Relaxed structures: PdNiGe2

Films of PdNiGe2 with (100) faces were cut to different thicknesses. Each has the bulk's composition, and bare surfaces. Indices refer to the conventional cell of the ordered crystal (Pmn21). The in-plane lattice was held at the bulk's, and all atoms relaxed.

PdNiGe2 (Pmn21), relaxed in PBE (GPAW):
{"group": "Pmn2_1", "cell": {"a": 3.564, "b": 5.616, "c": 6.08}, "sites": [["Ge", "2a", 0, 0.4445, 0.0845], ["Ge", "2a", 0, 0.9272, 0.4124], ["Ni", "2a", 0, 0.2516, 0.6917], ["Pd", "2a", 0, 0.7594, 0.8114]]}

PdNiGe2 (Pmn21), relaxed in PBEsol (SIESTA):
{"group": "Pmn2_1", "cell": {"a": 3.508, "b": 5.59, "c": 6.01}, "sites": [["Ge", "2a", 0, 0.4406, 0.0832], ["Ge", "2a", 0, 0.9243, 0.4127], ["Ni", "2a", 0, 0.253, 0.6896], ["Pd", "2a", 0, 0.7616, 0.8146]]}

The (100) surface of PdNiGe2 (Pmn21), 3.6 Å film, relaxed in PBE (GPAW):
8
Lattice="5.6157 0 0 0 6.0804 0 0 0 14.783" pbc="T T F"
Ge 0 0 6.029
Ge 2.808 3.04 6.029
Pd 1.404 1.52 7.392
Ni 4.212 1.52 7.392
Ni 1.404 4.56 7.391
Pd 4.212 4.56 7.391
Ge 2.808 0 8.754
Ge 0 3.04 8.754

The (100) surface of PdNiGe2 (Pmn21), 3.6 Å film, relaxed in PBEsol (SIESTA):
8
Lattice="5.5933 0 0 0 6.015 0 0 0 14.783" pbc="T T F"
Ge 0 0 6.044
Ge 2.797 3.008 6.044
Pd 1.398 1.504 7.391
Ni 4.195 1.504 7.391
Ni 1.398 4.511 7.391
Pd 4.195 4.511 7.391
Ge 2.797 0 8.739
Ge 0 3.008 8.739

The (100) surface of PdNiGe2 (Pmn21), 5.3 Å film, relaxed in PBE (GPAW):
12
Lattice="5.6157 0 0 0 6.0804 0 0 0 16.566" pbc="T T F"
Pd 4.325 4.203 6.478
Ge 5.278 0.431 6.602
Ge 2.389 2.744 6.612
Ni 1.425 4.884 6.928
Pd 1.416 1.145 8.283
Ni 4.137 1.809 8.283
Ge 0.209 3.433 8.283
Ge 3.248 5.571 8.283
Ni 1.425 4.884 9.638
Ge 5.278 0.431 9.964
Ge 2.389 2.744 9.954
Pd 4.325 4.203 10.088

The (100) surface of PdNiGe2 (Pmn21), 5.3 Å film, relaxed in PBEsol (SIESTA):
12
Lattice="5.5933 0 0 0 6.015 0 0 0 16.566" pbc="T T F"
Pd 4.323 4.136 6.495
Ge 5.239 0.445 6.615
Ge 2.366 2.714 6.624
Ni 1.421 4.847 6.94
Pd 1.415 1.121 8.283
Ni 4.106 1.802 8.283
Ge 0.227 3.391 8.283
Ge 3.255 5.492 8.283
Ni 1.421 4.847 9.626
Ge 2.366 2.714 9.942
Ge 5.239 0.445 9.951
Pd 4.323 4.136 10.071

The (100) surface of PdNiGe2 (Pmn21), 7.1 Å film, relaxed in PBE (GPAW):
16
Lattice="5.6157 0 0 0 6.0804 0 0 0 18.349" pbc="T T F"
Ge 5.176 0.458 6.546
Ge 2.342 2.715 6.521
Pd 4.298 4.173 6.576
Ni 1.388 4.895 6.84
Pd 1.368 1.163 8.217
Ni 4.164 1.836 8.276
Ge 0.307 3.509 8.346
Ge 3.149 5.573 8.277
Ge 5.308 0.469 10.003
Ge 2.467 2.533 10.072
Pd 4.248 4.203 10.132
Ni 1.452 4.876 10.073
Ni 4.228 1.855 11.509
Pd 1.318 1.133 11.773
Ge 0.44 3.498 11.803
Ge 3.274 5.755 11.828

The (100) surface of PdNiGe2 (Pmn21), 7.1 Å film, relaxed in PBEsol (SIESTA):
16
Lattice="5.5933 0 0 0 6.015 0 0 0 18.349" pbc="T T F"
Ge 5.151 0.477 6.572
Ge 2.339 2.686 6.573
Pd 4.311 4.113 6.607
Ni 1.389 4.85 6.887
Pd 1.362 1.127 8.237
Ni 4.135 1.835 8.304
Ge 3.165 5.514 8.284
Ge 0.325 3.458 8.372
Ge 5.268 0.45 9.977
Ni 1.458 4.842 10.045
Ge 2.428 2.506 10.065
Pd 4.231 4.135 10.112
Ni 4.204 1.842 11.462
Pd 1.282 1.106 11.742
Ge 0.443 3.484 11.777
Ge 3.254 5.694 11.776
